Relaxed structures: ZrTiTe4

In ZrTiTe4, one Te atom in 16 (next to 1 Ti and 2 Zr) was replaced by Ge or Sn. All runs used one cell of 24 atoms, in which the atoms and the lattice relaxed.

Ge substituting for Te (next to 1 Ti and 2 Zr) in ZrTiTe4 (P2/m), 1 in 16, relaxed in r2SCAN+D3(BJ):
24
Lattice="-6.7104 0 -6.5692 6.7102 0 -6.5404 -0.0001 -7.716 -6.5548" pbc="T T T"
Te -2.29 -7.702 -14.827
Ge 1.269 -5.787 -14.641
Zr 0.043 -7.662 -13.13
Ti -3.36 -5.787 -13.139
Ti 3.306 -5.787 -13.094
Zr 0.043 -3.912 -13.13
Te -4.434 -7.689 -11.42
Te -1.211 -5.787 -11.352
Te -4.434 -3.884 -11.42
Te 2.32 -3.824 -11.394
Te -1.176 -1.965 -11.371
Te 5.539 -5.787 -11.328
Te 1.177 -5.787 -8.335
Te -2.344 -3.855 -8.267
Te 4.42 -3.872 -8.258
Te -5.513 -1.955 -8.344
Te 1.197 -1.903 -8.33
Te 4.366 -0.003 -8.253
Zr -0.033 -3.85 -6.581
Ti 3.355 -1.968 -6.556
Ti -3.355 -1.89 -6.571
Zr 6.677 -0.008 -6.567
Te -1.176 -1.893 -4.816
Te 2.32 -0.034 -4.839

Ge substituting for Te (next to 1 Ti and 2 Zr) in ZrTiTe4 (P2/m), 1 in 16, relaxed in rVV10:
24
Lattice="-6.781 0 -6.6312 6.7827 0 -6.6042 0.0008 -7.7989 -6.6177" pbc="T T T"
Te -2.309 -7.785 -14.982
Ge 1.291 -5.849 -14.818
Zr 0.044 -7.744 -13.255
Ti -3.391 -5.849 -13.263
Zr 0.044 -3.954 -13.255
Ti 3.345 -5.849 -13.22
Te -4.483 -7.769 -11.512
Te -4.483 -3.929 -11.512
Te 2.344 -3.868 -11.491
Te -1.183 -1.989 -11.465
Te -1.216 -5.849 -11.444
Te 5.602 -5.849 -11.422
Te 1.188 -5.849 -8.428
Te -2.368 -3.898 -8.358
Te 4.472 -3.913 -8.351
Te -5.576 -1.977 -8.437
Te 1.206 -1.922 -8.423
Te 4.414 -0.001 -8.345
Zr -0.033 -3.891 -6.644
Ti 3.389 -1.992 -6.617
Ti -3.393 -1.908 -6.631
Zr 6.749 -0.008 -6.63
Te 2.344 -0.031 -4.873
Te -1.184 -1.911 -4.847

Sn substituting for Te (next to 1 Ti and 2 Zr) in ZrTiTe4 (P2/m), 1 in 16, relaxed in r2SCAN+D3(BJ):
24
Lattice="-6.6895 0 -6.6204 6.6733 0 -6.5757 -0.0081 -7.6798 -6.598" pbc="T T T"
Sn 1.286 -5.76 -15.169
Te -2.279 -7.666 -14.922
Te 4.303 -7.666 -14.877
Ti -3.358 -5.76 -13.226
Zr -0.038 -3.827 -13.154
Ti 3.387 -5.76 -13.089
Te -4.451 -7.629 -11.482
Te -4.451 -3.89 -11.482
Te 2.282 -3.825 -11.471
Te -1.211 -5.76 -11.415
Te 5.536 -5.76 -11.37
Te -1.197 -1.931 -11.421
Te 1.175 -5.76 -8.396
Te -5.499 -1.969 -8.399
Te 1.182 -1.871 -8.377
Te -2.37 -3.853 -8.301
Te 4.411 -3.854 -8.301
Zr -0.015 -3.838 -6.632
Ti 3.322 -1.957 -6.57
Ti -3.36 -1.883 -6.592
Zr -0.03 -0.013 -6.556
Te 2.29 -0.015 -4.873
Te -1.189 -1.909 -4.823
Zr -0.007 -0.002 -0.034

Sn substituting for Te (next to 1 Ti and 2 Zr) in ZrTiTe4 (P2/m), 1 in 16, relaxed in rVV10:
24
Lattice="-6.7482 0 -6.7105 6.742 0 -6.6753 -0.0031 -7.7683 -6.6929" pbc="T T T"
Sn 1.276 -5.826 -15.415
Te -2.284 -7.756 -15.144
Te 4.354 -7.745 -15.102
Ti -3.374 -5.826 -13.413
Ti 3.45 -5.826 -13.269
Zr -0.047 -3.852 -13.326
Te -4.479 -7.725 -11.642
Te -1.206 -5.826 -11.563
Te -4.479 -3.928 -11.642
Te 2.311 -3.876 -11.63
Te -1.2 -1.94 -11.569
Te 5.61 -5.826 -11.529
Te 1.194 -5.826 -8.533
Te -5.554 -1.993 -8.528
Te 1.191 -1.891 -8.51
Te -2.388 -3.907 -8.427
Te 4.465 -3.897 -8.434
Zr 0.006 -3.885 -6.734
Ti 3.353 -1.964 -6.668
Ti -3.392 -1.92 -6.685
Zr -0.044 -0.032 -6.633
Te -1.197 -1.944 -4.876
Te 2.314 -0.008 -4.938
Zr 0.009 0.001 -0.041
